Relaxed structures: Sn2NBr

In a sheet of Sn2NBr, a fraction x of the Sn atoms was replaced by Ge. Every composition used one cell of 8 atoms with 4 of these sites, and the atoms and the in-plane lattice relaxed.

A sheet of Sn3GeN2Br2, relaxed in PBE (GPAW) (doubtful):
8
Lattice="0 3.6688 0 -4.6959 0 0 0 0 21.4984" pbc="T T F"
Br -2.134 0 6.487
Sn -3.689 1.834 8.037
Sn -1.048 0 9.767
N -2.397 1.834 9.855
N -0.066 0 11.775
Sn -3.362 1.834 11.889
Ge -1.308 0 13.311
Br -0.084 1.834 14.874

A sheet of SnGeNBr, relaxed in PBE (GPAW) (doubtful):
8
Lattice="0 3.6548 0 -4.6463 0 0 0 0 21.3675" pbc="T T F"
Br -2.356 0 6.616
Ge -3.596 1.827 8.178
Sn -0.978 0 9.59
N -2.363 1.827 9.722
N -0.04 0 11.645
Sn -3.301 1.827 11.777
Ge -1.273 0 13.189
Br -0.033 1.827 14.752

A sheet of SnGe3N2Br2, relaxed in PBE (GPAW):
8
Lattice="0 3.565 0 -4.4761 0 0 0 0 21.1711" pbc="T T F"
Br -2.231 0 6.54
Ge -3.545 1.783 8.086
Sn -0.96 0 9.56
N -2.367 1.783 9.721
N -4.404 0 11.532
Ge -3.174 1.783 11.6
Ge -1.223 0 13.039
Br -0.001 1.783 14.606

A sheet of Ge2NBr, relaxed in PBE (GPAW):
8
Lattice="0 3.4771 0 -4.2624 0 0 0 0 20.9747" pbc="T T F"
Br -2.093 0 6.492
Ge -3.396 1.739 8.039
Ge -0.895 0 9.527
N -2.141 1.739 9.632
N -0.01 0 11.343
Ge -3.026 1.739 11.448
Ge -1.264 0 12.936
Br -4.224 1.739 14.483
